Trigonal NbNi2Rh3Al2 from first principles

NbNi2Rh3Al2 was modelled from NbIr2Cu3Al2 (P3m1; itself made from IrAl3 by substitution) by replacing Ir by Ni, then replacing Cu by Rh.

Method
The geometry is from r2SCAN (VASP, 500 eV cutoff) under symmetry constraints. Values from PBEsol (VASP) and the machine-learned potential PET-OMat-S follow a separate relaxation.

Computing times, on virtual CPUs of a shared Intel Xeon server
Method | k-points | One run
r2SCAN (VASP) | 11×11×5 | not given
r2SCAN (GPAW) | 11×11×5 | 3.2 min on 8 CPUs
PBEsol (VASP) | 11×11×5 | not given
MS-B86bl (VASP) | 11×11×5 | not given
PET-OMat-S | n/a | under 1 s on 1 CPU
One run is the wall time to compute the 8-atom cell from scratch, at fixed geometry with those k-points, plus any analysis of its bands, orbitals and charges, which differs between methods.

The properties listed below are for a state with no moment on Ni. The density of states is a broadened average over interpolated bands, and can be 20% or more from the value at the Fermi level itself.

Structure
The crystal is trigonal (P3m1). Its primitive cell in POSCAR format:
NbNi2Rh3Al2
1.0
4.0537 0 0
-2.0269 3.5106 0
0 0 7.8403
Al Rh Nb Ni
2 3 1 2
Direct
0.3333 0.6667 0.6934
0 0 0.4346
0.3333 0.6667 0.3436
0.6667 0.3333 0.5658
0.6667 0.3333 0.9146
0 0 0.0674
0.6667 0.3333 0.2324
0 0 0.7483

Properties
Method | Formation energy (eV/atom) | Volume per atom (Å³) | Bulk modulus (GPa) | Density of states at E_F (states/eV per atom)
r2SCAN | −0.485 | 13.95 | n/a | 0.64
PBEsol | −0.443 | 13.76 | n/a | 0.73
PET-OMat-S | −0.462 | 14.22 | 182 | n/a

It has no band gap in r2SCAN, and the states at the Fermi level are mainly Rh d and Ni d.

Stability
At 0 K, PET-OMat-S finds no imaginary vibration in a supercell of 32 atoms.